Relaxed structures: YSeF

In YSeF, one Se atom in 16 (site 4 of 4) was replaced by P, Sb or I. All runs used one cell of 48 atoms, in which the atoms and the lattice relaxed.

YSeF (P21/m), relaxed in r2SCAN+rVV10:
{"group": "P2_1/m", "cell": {"a": 9.945, "b": 4.067, "c": 12.979, "beta": 104.67}, "sites": [["F", "2e", 0.0215, 0.75, 0.551], ["F", "2e", 0.0826, 0.75, 0.2056], ["F", "2e", 0.0903, 0.25, 0.308], ["F", "2e", 0.4499, 0.25, 0.9555], ["Se", "2e", 0.161, 0.75, 0.9889], ["Se", "2e", 0.2418, 0.25, 0.7356], ["Se", "2e", 0.3287, 0.75, 0.482], ["Se", "2e", 0.412, 0.25, 0.2288], ["Y", "2e", 0.039, 0.75, 0.38], ["Y", "2e", 0.1161, 0.25, 0.1391], ["Y", "2e", 0.3772, 0.75, 0.8861], ["Y", "2e", 0.4561, 0.25, 0.6274]]}

P substituting for Se (site 4 of 4) in YSeF (P21/m), 1 in 16, spin-polarized, relaxed in r2SCAN:
48
Lattice="0 -8.1794 0 9.9901 0 0.0621 -3.3201 4.0897 12.5475" pbc="T T T"
Se 8.333 -7.139 0.224
Se 8.333 -3.085 0.224
F 5.37 -5.112 0.576
F 5.318 -1.022 0.599
Y 5.813 -7.161 1.486
Y 5.813 -3.063 1.486
Y 0.694 -7.158 1.753
Y 0.694 -3.067 1.753
F 0.151 -5.112 2.587
F 0.143 -1.022 2.583
Se 3.34 -7.171 2.907
Se 3.34 -3.053 2.907
P 6.745 -5.112 3.313
Se 6.695 -1.022 3.364
F -0.115 -3.062 3.868
F -0.115 1.017 3.868
Y 4.213 -5.112 4.652
Y 4.213 -1.022 4.716
Y -0.88 -5.112 4.761
Y -0.871 -1.022 4.772
F 8.314 -3.062 5.716
F 8.314 1.017 5.716
Se 1.725 -5.112 6.041
Se 1.695 -1.022 6.072
Se 5.012 -3.091 6.511
Se 5.012 1.046 6.511
F -1.631 -5.112 6.909
F -1.625 -1.022 6.919
Y 7.55 -3.067 7.85
Y 7.55 1.022 7.85
Y 2.487 -3.071 7.887
Y 2.487 1.026 7.887
F 6.817 -5.112 8.772
F 6.808 -1.022 8.764
Se -0.012 -3.07 9.238
Se -0.012 1.026 9.238
Se 3.316 -1.022 9.692
Se 3.306 3.067 9.71
F 6.486 -3.069 10.031
F 6.486 1.024 10.031
Y 5.956 -1.022 10.868
Y 5.948 3.067 10.868
Y 0.833 -1.022 11.145
Y 0.818 3.067 11.149
F 1.297 -3.066 12.022
F 1.297 1.021 12.022
Se -1.685 -1.022 12.408
Se -1.7 3.067 12.405

P substituting for Se (site 4 of 4) in YSeF (P21/m), 1 in 16, spin-polarized, relaxed in PBEsol (doubtful):
48
Lattice="0 -8.0486 0 9.918 0 0.063 -3.2948 4.0243 12.5018" pbc="T T T"
Se 8.282 -7.041 0.19
Se 8.282 -3.02 0.19
F 5.341 -5.03 0.537
F 5.325 -1.006 0.606
Y 5.789 -7.011 1.474
Y 5.789 -3.049 1.474
Y 0.675 -7.042 1.743
Y 0.675 -3.019 1.743
F 0.099 -5.03 2.554
F 0.09 -1.006 2.559
Se 3.318 -7.055 2.881
Se 3.318 -3.006 2.881
P 6.617 -5.03 3.383
Se 6.651 -1.006 3.377
F -0.088 -3.016 3.882
F -0.088 1.004 3.882
Y -0.923 -5.03 4.726
Y 4.186 -5.03 4.67
Y 4.16 -1.006 4.698
Y -0.853 -1.006 4.768
F 8.198 -3.002 5.671
F 8.198 0.99 5.671
Se 1.682 -5.03 6.034
Se 1.684 -1.006 6.053
Se 4.959 -3.017 6.51
Se 4.959 1.005 6.51
F -1.58 -5.03 6.901
F -1.545 -1.006 6.928
Y 7.495 -3.019 7.81
Y 7.495 1.007 7.81
Y 2.467 -3.029 7.867
Y 2.467 1.017 7.867
F 6.708 -5.03 8.688
F 6.704 -1.006 8.682
Se -0.012 -3.031 9.204
Se -0.012 1.019 9.204
Se 3.304 -1.006 9.667
Se 3.303 3.018 9.685
F 6.535 -3.018 10.011
F 6.535 1.006 10.011
Y 5.94 -1.006 10.825
Y 5.943 3.018 10.826
Y 0.823 -1.006 11.076
Y 0.834 3.018 11.114
F 1.28 -3.018 11.98
F 1.28 1.006 11.98
Se -1.663 -1.006 12.374
Se -1.668 3.018 12.378

P substituting for Se (site 4 of 4) in YSeF (P21/m), 1 in 16, spin-polarized, relaxed in r2SCAN+rVV10:
48
Lattice="0 -8.1442 0 9.9529 0 0.067 -3.3012 4.0721 12.4964" pbc="T T T"
Se 8.296 -7.109 0.223
Se 8.296 -3.071 0.223
F 5.355 -5.09 0.574
F 5.296 -1.018 0.6
Y 5.789 -7.131 1.485
Y 5.789 -3.049 1.485
Y 0.687 -7.127 1.746
Y 0.687 -3.053 1.746
F 0.126 -5.09 2.571
F 0.116 -1.018 2.567
Se 3.319 -7.142 2.893
Se 3.319 -3.038 2.893
P 6.724 -5.09 3.306
Se 6.676 -1.018 3.355
F -0.088 -3.049 3.869
F -0.088 1.013 3.869
Y 4.197 -5.09 4.633
Y -0.871 -5.09 4.745
Y 4.198 -1.018 4.699
Y -0.865 -1.018 4.754
F 8.268 -3.049 5.688
F 8.268 1.013 5.688
Se 1.718 -5.09 6.018
Se 1.689 -1.018 6.049
Se 4.999 -3.079 6.487
Se 4.999 1.043 6.487
F -1.601 -5.09 6.894
F -1.597 -1.018 6.902
Y 7.523 -3.054 7.823
Y 7.523 1.018 7.823
Y 2.485 -3.058 7.858
Y 2.485 1.022 7.858
F 6.769 -5.09 8.723
F 6.759 -1.018 8.715
Se -0.01 -3.057 9.199
Se -0.01 1.021 9.199
Se 3.319 -1.018 9.66
Se 3.308 3.054 9.679
F 6.498 -3.056 10.003
F 6.498 1.02 10.003
Y 5.946 -1.018 10.83
Y 5.937 3.054 10.831
Y 0.839 -1.018 11.098
Y 0.822 3.054 11.102
F 1.298 -3.053 11.975
F 1.298 1.017 11.975
Se -1.666 -1.018 12.363
Se -1.682 3.054 12.36

Sb substituting for Se (site 4 of 4) in YSeF (P21/m), 1 in 16, spin-polarized, relaxed in r2SCAN:
48
Lattice="0 -8.1716 0 10.0479 0 0.1087 -3.2809 4.0858 12.621" pbc="T T T"
Se 8.382 -7.138 0.263
Se 8.382 -3.076 0.263
F 5.321 -5.107 0.543
F 5.31 -1.021 0.544
Y 5.791 -7.176 1.407
Y 5.791 -3.039 1.407
Y 0.693 -7.152 1.778
Y 0.693 -3.062 1.778
F 0.1 -1.021 2.588
F 0.294 -5.107 2.668
Se 3.362 -7.169 2.932
Se 3.362 -3.045 2.932
Sb 6.903 -5.107 3.413
Se 6.752 -1.021 3.368
F -0.005 -3.043 3.937
F -0.005 1 3.937
Y 4.17 -5.107 4.732
Y 4.266 -1.021 4.746
Y -0.842 -1.021 4.812
Y -0.67 -5.107 4.92
F 8.491 -3.069 5.844
F 8.491 1.026 5.844
Se 1.743 -1.021 6.149
Se 1.803 -5.107 6.222
Se 5.073 -3.074 6.568
Se 5.073 1.031 6.568
F -1.686 -1.021 6.937
F -1.585 -5.107 7.011
Y 7.606 -3.066 7.939
Y 7.606 1.024 7.939
Y 2.582 -3.04 7.993
Y 2.582 0.997 7.993
F 6.834 -5.107 8.848
F 6.863 -1.021 8.872
Se 0.018 -3.055 9.259
Se 0.018 1.012 9.259
Se 3.373 -1.021 9.828
Se 3.36 3.064 9.818
F 6.586 -3.069 10.141
F 6.586 1.026 10.141
Y 6.039 -1.021 10.986
Y 6.023 3.064 10.977
Y 0.821 -1.021 11.184
Y 0.81 3.064 11.158
F 1.296 -3.068 12.051
F 1.296 1.025 12.051
Se -1.669 -1.021 12.485
Se -1.673 3.064 12.485

Sb substituting for Se (site 4 of 4) in YSeF (P21/m), 1 in 16, spin-polarized, relaxed in PBEsol (doubtful):
48
Lattice="0 -8.054 0 9.9815 0 0.1173 -3.2476 4.027 12.54" pbc="T T T"
Se 8.331 -7.043 0.246
Se 8.331 -3.025 0.246
F 5.307 -5.034 0.529
F 5.316 -1.007 0.538
Y 5.76 -7.057 1.397
Y 5.76 -3.011 1.397
Y 0.675 -7.052 1.76
Y 0.675 -3.016 1.76
F 0.241 -5.034 2.635
F 0.042 -1.007 2.56
Se 3.336 -7.071 2.895
Se 3.336 -2.996 2.895
Se 6.72 -1.007 3.369
Sb 6.802 -5.034 3.476
F 0.041 -2.999 3.944
F 0.041 0.986 3.944
Y 4.092 -5.034 4.718
Y 4.222 -1.007 4.72
Y -0.816 -1.007 4.795
Y -0.668 -5.034 4.883
F 8.386 -3.02 5.785
F 8.386 1.006 5.785
Se 1.741 -1.007 6.122
Se 1.764 -5.034 6.226
Se 5.037 -3.028 6.524
Se 5.037 1.014 6.524
F -1.597 -1.007 6.934
F -1.53 -5.034 6.985
Y 7.558 -3.023 7.889
Y 7.558 1.01 7.889
Y 2.59 -2.995 7.958
Y 2.59 0.982 7.958
F 6.738 -5.034 8.753
F 6.753 -1.007 8.768
Se 0.031 -3.013 9.191
Se 0.031 0.999 9.191
Se 3.372 -1.007 9.796
Se 3.365 3.02 9.777
F 6.642 -3.024 10.1
F 6.642 1.01 10.1
Y 6.032 -1.007 10.922
Y 6.02 3.02 10.915
Y 0.821 -1.007 11.094
Y 0.824 3.02 11.08
F 1.278 -3.024 11.984
F 1.278 1.01 11.984
Se -1.641 -1.007 12.418
Se -1.639 3.02 12.419

Sb substituting for Se (site 4 of 4) in YSeF (P21/m), 1 in 16, spin-polarized, relaxed in r2SCAN+rVV10:
48
Lattice="0 -8.135 0 10.0102 0 0.1154 -3.2597 4.0675 12.5678" pbc="T T T"
Se 8.345 -7.106 0.266
Se 8.345 -3.063 0.266
F 5.3 -5.084 0.544
F 5.29 -1.017 0.541
Y 5.766 -7.143 1.406
Y 5.766 -3.025 1.406
Y 0.686 -7.121 1.772
Y 0.686 -3.048 1.772
F 0.075 -1.017 2.574
F 0.281 -5.084 2.659
Se 3.341 -7.138 2.918
Se 3.341 -3.031 2.918
Sb 6.885 -5.084 3.402
Se 6.733 -1.017 3.358
F 0.018 -3.028 3.937
F 0.018 0.994 3.937
Y 4.159 -5.084 4.71
Y 4.25 -1.017 4.729
Y -0.837 -1.017 4.795
Y -0.661 -5.084 4.902
F 8.441 -3.055 5.815
F 8.441 1.021 5.815
Se 1.737 -1.017 6.125
Se 1.8 -5.084 6.2
Se 5.063 -3.061 6.541
Se 5.063 1.027 6.541
F -1.65 -1.017 6.925
F -1.557 -5.084 6.993
Y 7.58 -3.053 7.914
Y 7.58 1.019 7.914
Y 2.584 -3.026 7.963
Y 2.584 0.992 7.963
F 6.788 -5.084 8.801
F 6.811 -1.017 8.823
Se 0.022 -3.041 9.216
Se 0.022 1.007 9.216
Se 3.377 -1.017 9.797
Se 3.365 3.051 9.786
F 6.6 -3.055 10.113
F 6.6 1.022 10.113
Y 6.029 -1.017 10.948
Y 6.013 3.051 10.94
Y 0.826 -1.017 11.134
Y 0.816 3.051 11.109
F 1.297 -3.054 12.001
F 1.297 1.02 12.001
Se -1.649 -1.017 12.438
Se -1.652 3.051 12.438

I substituting for Se (site 4 of 4) in YSeF (P21/m), 1 in 16, relaxed in r2SCAN:
48
Lattice="0 -8.1588 0 10.047 0 0.1041 -3.2866 4.0794 12.6074" pbc="T T T"
Se 8.401 -7.128 0.29
Se 8.401 -3.07 0.29
F 5.307 -1.02 0.497
F 5.373 -5.099 0.623
Y 5.795 -7.212 1.366
Y 5.795 -2.987 1.366
Y 0.742 -7.142 1.767
Y 0.742 -3.057 1.767
F 0.186 -5.099 2.631
F 0.147 -1.02 2.601
Se 3.404 -7.119 2.926
Se 3.404 -3.08 2.926
Se 6.741 -1.02 3.331
I 6.832 -5.099 3.444
F -0.031 -3.061 3.918
F -0.031 1.021 3.918
Y 4.074 -5.099 4.849
Y -0.844 -1.02 4.79
Y 4.235 -1.02 4.761
Y -0.631 -5.099 4.924
F 8.409 -3.088 5.767
F 8.409 1.049 5.767
Se 1.711 -1.02 6.122
Se 1.723 -5.099 6.259
Se 5.074 -3.068 6.579
Se 5.074 1.028 6.579
F -1.68 -1.02 6.897
F -1.576 -5.099 6.982
Y 7.598 -3.059 7.924
Y 7.598 1.02 7.924
Y 2.589 -3.014 7.992
Y 2.589 0.974 7.992
F 6.856 -5.099 8.837
F 6.885 -1.02 8.857
Se 0.004 -3.032 9.245
Se 0.004 0.992 9.245
Se 3.368 3.06 9.82
Se 3.388 -1.02 9.853
F 6.583 -3.063 10.132
F 6.583 1.023 10.132
Y 6.043 -1.02 10.975
Y 6.015 3.06 10.965
Y 0.802 3.06 11.072
Y 0.839 -1.02 11.156
F 1.314 -3.054 12.04
F 1.314 1.015 12.04
Se -1.651 -1.02 12.478
Se -1.656 3.06 12.465

I substituting for Se (site 4 of 4) in YSeF (P21/m), 1 in 16, relaxed in PBEsol:
48
Lattice="0 -8.0707 0 9.9762 0 0.1185 -3.2442 4.0354 12.4835" pbc="T T T"
Se 8.341 -7.05 0.294
Se 8.341 -3.038 0.294
F 5.293 -1.009 0.486
F 5.348 -5.044 0.622
Y 5.749 -7.133 1.371
Y 5.749 -2.956 1.371
Y 0.727 -7.064 1.748
Y 0.727 -3.024 1.748
F 0.117 -5.044 2.592
F 0.088 -1.009 2.56
Se 3.37 -7.042 2.899
Se 3.37 -3.046 2.899
Se 6.694 -1.009 3.312
I 6.775 -5.044 3.424
F 0.024 -3.025 3.916
F 0.024 1.007 3.916
Y -0.83 -1.009 4.745
Y 4.202 -1.009 4.721
Y 4.04 -5.044 4.806
Y -0.619 -5.044 4.876
F 8.313 -3.058 5.7
F 8.313 1.04 5.7
Se 1.708 -1.009 6.074
Se 1.714 -5.044 6.217
Se 5.049 -3.037 6.515
Se 5.049 1.019 6.515
F -1.517 -5.044 6.936
F -1.61 -1.009 6.853
Y 2.596 -2.98 7.923
Y 7.553 -3.027 7.858
Y 2.596 0.962 7.923
Y 7.553 1.01 7.858
F 6.769 -5.044 8.729
F 6.794 -1.009 8.747
Se 0.025 -2.996 9.146
Se 0.025 0.978 9.146
Se 3.375 3.027 9.74
Se 3.396 -1.009 9.777
F 6.622 -3.031 10.067
F 6.622 1.014 10.067
Y 6.034 -1.009 10.889
Y 6.003 3.027 10.879
Y 0.858 -1.009 11.04
Y 0.822 3.027 10.956
F 1.304 -3.022 11.933
F 1.304 1.004 11.933
Se -1.614 -1.009 12.371
Se -1.619 3.027 12.355

I substituting for Se (site 4 of 4) in YSeF (P21/m), 1 in 16, relaxed in r2SCAN+rVV10:
48
Lattice="0 -8.1206 0 10.01 0 0.1097 -3.2669 4.0603 12.5518" pbc="T T T"
Se 8.366 -7.094 0.292
Se 8.366 -3.056 0.292
F 5.285 -1.015 0.497
F 5.351 -5.075 0.623
Y 5.772 -7.177 1.367
Y 5.772 -2.974 1.367
Y 0.735 -7.108 1.759
Y 0.735 -3.042 1.759
F 0.155 -5.075 2.614
F 0.12 -1.015 2.584
Se 3.383 -7.086 2.912
Se 3.383 -3.065 2.912
Se 6.721 -1.015 3.323
I 6.811 -5.075 3.433
F -0.005 -3.046 3.917
F -0.005 1.016 3.917
Y 4.219 -1.015 4.742
Y 4.061 -5.075 4.827
Y -0.839 -1.015 4.77
Y -0.626 -5.075 4.902
F 8.36 -3.075 5.735
F 8.36 1.045 5.735
Se 1.705 -1.015 6.097
Se 1.718 -5.075 6.236
Se 5.064 -3.054 6.552
Se 5.064 1.023 6.552
F -1.648 -1.015 6.879
F -1.551 -5.075 6.962
Y 7.573 -3.045 7.894
Y 7.573 1.015 7.894
Y 2.589 -3 7.96
Y 2.589 0.97 7.96
F 6.81 -5.075 8.788
F 6.836 -1.015 8.806
Se 0.008 -3.016 9.2
Se 0.008 0.986 9.2
Se 3.392 -1.015 9.82
Se 3.372 3.045 9.786
F 6.597 -3.049 10.102
F 6.597 1.019 10.102
Y 6.034 -1.015 10.935
Y 6.005 3.045 10.925
Y 0.808 3.045 11.022
Y 0.845 -1.015 11.105
F 1.316 -3.041 11.987
F 1.316 1.011 11.987
Se -1.631 -1.015 12.429
Se -1.635 3.045 12.415
